Relaxed structures: HfP

In HfP, one P atom in 16 (site 2 of 2) was replaced by C, S or Se. All runs used one cell of 32 atoms, in which the atoms and the lattice relaxed.

C substituting for P (site 2 of 2) in HfP (P63/mmc), 1 in 16, relaxed in r2SCAN:
{"group": "P-3m1", "cell": {"a": 7.28, "c": 12.298}, "sites": [["C", "1b", 0, 0, 0.5], ["Hf", "2d", "1/3", "2/3", 0.6153], ["Hf", "2d", "1/3", "2/3", 0.8826], ["Hf", "6i", 0.1535, 0.3069, 0.3904], ["Hf", "6i", 0.1686, 0.3372, 0.1189], ["P", "1a", 0, 0, 0], ["P", "2d", "1/3", "2/3", 0.2556], ["P", "3e", 0, 0.5, 0], ["P", "3f", 0, 0.5, 0.5], ["P", "6i", 0.1659, 0.3317, 0.7488]]}

C substituting for P (site 2 of 2) in HfP (P63/mmc), 1 in 16, relaxed in PBEsol:
{"group": "P-3m1", "cell": {"a": 7.202, "c": 12.248}, "sites": [["C", "1b", 0, 0, 0.5], ["Hf", "2d", "1/3", "2/3", 0.6153], ["Hf", "2d", "1/3", "2/3", 0.8827], ["Hf", "6i", 0.1539, 0.3077, 0.3905], ["Hf", "6i", 0.1684, 0.3369, 0.1186], ["P", "1a", 0, 0, 0], ["P", "2d", "1/3", "2/3", 0.2565], ["P", "3e", 0, 0.5, 0], ["P", "3f", 0, 0.5, 0.5], ["P", "6i", 0.166, 0.332, 0.7488]]}

S substituting for P (site 2 of 2) in HfP (P63/mmc), 1 in 16, relaxed in r2SCAN:
{"group": "P-3m1", "cell": {"a": 7.329, "c": 12.317}, "sites": [["Hf", "2d", "1/3", "2/3", 0.6153], ["Hf", "2d", "1/3", "2/3", 0.8836], ["Hf", "6i", 0.1664, 0.3328, 0.1161], ["Hf", "6i", 0.1691, 0.3381, 0.3844], ["P", "1a", 0, 0, 0], ["P", "2d", "1/3", "2/3", 0.2503], ["P", "3e", 0, 0.5, 0], ["P", "3f", 0, 0.5, 0.5], ["P", "6i", 0.1663, 0.3327, 0.7493], ["S", "1b", 0, 0, 0.5]]}

S substituting for P (site 2 of 2) in HfP (P63/mmc), 1 in 16, relaxed in PBEsol:
{"group": "P-3m1", "cell": {"a": 7.253, "c": 12.263}, "sites": [["Hf", "2d", "1/3", "2/3", 0.6153], ["Hf", "2d", "1/3", "2/3", 0.8837], ["Hf", "6i", 0.1665, 0.3331, 0.116], ["Hf", "6i", 0.1676, 0.3352, 0.3847], ["P", "1a", 0, 0, 0], ["P", "2d", "1/3", "2/3", 0.2507], ["P", "3e", 0, 0.5, 0], ["P", "3f", 0, 0.5, 0.5], ["P", "6i", 0.1664, 0.3328, 0.7494], ["S", "1b", 0, 0, 0.5]]}

Se substituting for P (site 2 of 2) in HfP (P63/mmc), 1 in 16, relaxed in r2SCAN:
{"group": "P-3m1", "cell": {"a": 7.36, "c": 12.346}, "sites": [["Hf", "2d", "1/3", "2/3", 0.6161], ["Hf", "2d", "1/3", "2/3", 0.8839], ["Hf", "6i", 0.1653, 0.3307, 0.1151], ["Hf", "6i", 0.1755, 0.3511, 0.3812], ["P", "1a", 0, 0, 0], ["P", "2d", "1/3", "2/3", 0.246], ["P", "3e", 0, 0.5, 0], ["P", "3f", 0, 0.5, 0.5], ["P", "6i", 0.1666, 0.3332, 0.7495], ["Se", "1b", 0, 0, 0.5]]}

Se substituting for P (site 2 of 2) in HfP (P63/mmc), 1 in 16, relaxed in PBEsol:
{"group": "P-3m1", "cell": {"a": 7.282, "c": 12.291}, "sites": [["Hf", "2d", "1/3", "2/3", 0.6159], ["Hf", "2d", "1/3", "2/3", 0.8841], ["Hf", "6i", 0.1657, 0.3314, 0.1151], ["Hf", "6i", 0.1743, 0.3485, 0.3815], ["P", "1a", 0, 0, 0], ["P", "2d", "1/3", "2/3", 0.2462], ["P", "3e", 0, 0.5, 0], ["P", "3f", 0, 0.5, 0.5], ["P", "6i", 0.1665, 0.3331, 0.7496], ["Se", "1b", 0, 0, 0.5]]}
